K2Ca2AsBi (P4mm)

This crystal was built from Na2Ca2AsSb (P4mm; itself made from RbCaAs by substitution) by replacing Na by Hg, then replacing Hg by K, then replacing Sb by Bi.

How was it computed?
Structure relaxed by PBE in the program VASP. Also run on that structure: G0W0@PBE (ABINIT). Relaxed separately: the machine-learned potential MACE-MPA-0 and LAK (VASP).

Computing times, on virtual CPUs of a shared server
Method | k-points | One run
PBE (VASP) | 5×5×3 | not given
LAK (VASP) | 5×5×3 | not given
PBE0@PBE (GPAW) | 3×3×2 | 48 s on 2 CPUs
G0W0@PBE (ABINIT) | 2×2×1 | not given
MACE-MPA-0 | n/a | under 1 s on 1 CPU
One run is the wall time to compute the 6-atom cell from scratch, at fixed geometry with those k-points, plus any analysis of its bands, orbitals and charges, which differs between methods.

The G0W0@PBE gap is rough, as its k-mesh is coarse. Spin-orbit coupling is left out of the properties listed below, though the crystal holds Bi.

What does the calculation predict?
Property | PBE | G0W0@PBE | MACE-MPA-0 | LAK
Band gap (eV) | 0.94 | 1.29 | n/a | 1.26
Formation energy (eV/atom) | −0.768 | n/a | −0.770 | −0.820
Volume per atom (Å³) | 37.78 | n/a | 36.46 | 37.47
Bulk modulus (GPa) | 19 | n/a | 23 | 22
Harmonic-mean electron mass (m_e) | 0.182 | n/a | n/a | 0.210
Shear modulus (GPa) | 10 | n/a | 12 | 12
Debye temperature from elasticity (K) | 170 | n/a | 191 | 189
Highest TO phonon at Γ (cm⁻¹) | 198 | n/a | 188 | 229

In PBE the gap is nearly direct; the valence edge is mainly Bi p. The hybrid PBE0@PBE in the program GPAW disagrees on the band gap, giving 2.09 eV.

What is known of its stability?
At 0 K, PBE finds no imaginary vibration at the zone centre.

Where are the atoms?
The crystal is tetragonal (P4mm). Its primitive cell in extended XYZ format, in Å:
6
Lattice="5.2676 0 0 0 5.2676 0 0 0 8.1683" pbc="T T T"
K 0 0 2.981
K 2.634 2.634 5.097
Ca 2.634 0 0.123
Ca 0 2.634 0.123
As 2.634 2.634 1.556
Bi 0 0 6.456